Computed properties of Zr2W3N5 (I4/mmm)

This crystal was modelled from Zr2Nb3N5 (I4/mmm; itself made from NbN by substitution) by replacing Nb by W.

PBEsol: plane-wave DFT (VASP), gave the structure
PET-OMat-S: machine-learned potential, relaxed for itself

Computing times, on virtual CPUs of a shared server
Method | k-points | One run
PBEsol (VASP) | 9×9×9 | 2.6 min on 2 CPUs
r2SCAN (VASP) | 9×9×9 | 3.3 min on 8 CPUs
PET-OMat-S | n/a | under 1 s on 1 CPU
One run is the wall time to compute the 10-atom cell from scratch, at fixed geometry with those k-points, plus any analysis of its bands, orbitals and charges, which differs between methods.

A machine-learned potential finds that this structure, once disturbed, distorts and gains at least 164 meV per atom. The density of states is a broadened average over interpolated bands, and can be 20% or more from the value at the Fermi level itself.

The crystal is tetragonal, I4/mmm (No. 139), with a = 3.107 Å, c = 22.188 Å. Its sites are N 4e (0, 0, 0.0938), 4e (0, 0, 0.2990), 2b (0, 0, 1/2); Zr 4e (0, 0, 0.1953); W 4e (0, 0, 0.3975), 2a (0, 0, 0).

Formation energy (eV/atom): PBEsol gives −0.730, PET-OMat-S gives −0.608
Volume per atom (Å³): PBEsol gives 10.71, PET-OMat-S gives 11.07
Density of states at E_F (states/eV per atom): PBEsol gives 0.55

It has no band gap in PBEsol, and the states at the Fermi level are mainly W d.

At 0 K, PET-OMat-S finds it unstable, with imaginary vibration at the zone centre (down to 202i cm⁻¹).